Orthorhombic In3GaS4 from first principles

In3GaS4 was modelled from In3GaTe4 (Cmcm; itself made from InTe by substitution) by replacing Te by S.

Structure relaxed by HSE06 in our DFT code. Relaxed separately: r2SCAN (our DFT code) and the machine-learned potential SevenNet-0.

Computing times, on virtual CPUs of a shared AMD EPYC server
Method | k-points | One run
HSE06 (our DFT code) | 4×4×2 | 51 s on 4 CPUs
r2SCAN (our DFT code) | 4×4×2 | 63 s on 1 CPU
mBEEF (VASP) | 4×4×2 | not given
HISS (our DFT code) | 3×3×2 | 70 s on 2 CPUs
SevenNet-0 | n/a | under 1 s on 1 CPU
One run is the wall time to compute the 16-atom cell from scratch, at fixed geometry with those k-points, plus any analysis of its bands, orbitals and charges, which differs between methods. Semilocal runs correct the energies, forces and stresses of HISS (our DFT code) for a coarse k-mesh, and a single run's time leaves them out.

The formation energy's elemental references include the S8 molecule.

The crystal is orthorhombic (Cmcm). Its primitive cell in extended XYZ format, in Å:
16
Lattice="6.0457 -3.1656 0 6.0457 3.1656 0 0 0 11.2522" pbc="T T T"
Ga 6.046 3.136 2.813
Ga 6.046 -3.136 8.439
In 9.686 0 0
In 2.406 0 0
In 6.046 0.012 2.813
In 2.406 0 5.626
In 9.686 0 5.626
In 6.046 -0.012 8.439
S 6.046 -1.74 4.594
S 4.254 1.715 2.813
S 7.837 1.715 2.813
S 6.046 -1.74 1.032
S 6.046 1.74 10.22
S 4.254 -1.715 8.439
S 7.837 -1.715 8.439
S 6.046 1.74 6.658

Ga has 4 S at 2.29 to 2.30 Å.

Property | HSE06 | r2SCAN | SevenNet-0
Band gap (eV) | 1.47 | 0.98 | n/a
Formation energy (eV/atom) | −0.585 | −0.650 | −0.506
Volume per atom (Å³) | 26.92 | 25.88 | 25.63
Harmonic-mean electron mass (m_e) | n/a | 0.440 | n/a
Harmonic-mean hole mass (m_e) | n/a | 0.57 | n/a
Highest TO phonon at Γ (cm⁻¹) | n/a | n/a | 326

Local-orbital LDA in the program CP2K disagrees on the band gap, giving 0.06 eV. PBEsol in our DFT code disagrees on the band gap, giving 0.30 eV.

At 0 K, PBEsol in our DFT code finds a vibration that is very soft or unstable.